Relaxed structures: V3TaNb2C6

In V3TaNb2C6, every V atom was replaced by Ti or Cr. Each began in the structure of V3TaNb2C6, and the atoms and the lattice relaxed within its symmetry.

Ti3TaNb2C6 (P-6), held on the lattice of V3TaNb2C6, relaxed in PBEsol (GPAW):
{"group": "P-6", "cell": {"a": 5.143, "c": 5.793}, "sites": [["C", "6l", 0.0027, 0.4163, 0.2468], ["Nb", "1d", "1/3", "2/3", 0.5], ["Nb", "1e", "2/3", "1/3", 0], ["Ta", "1f", "2/3", "1/3", 0.5], ["Ti", "1c", "1/3", "2/3", 0], ["Ti", "2g", 0, 0, 0.2546]]}
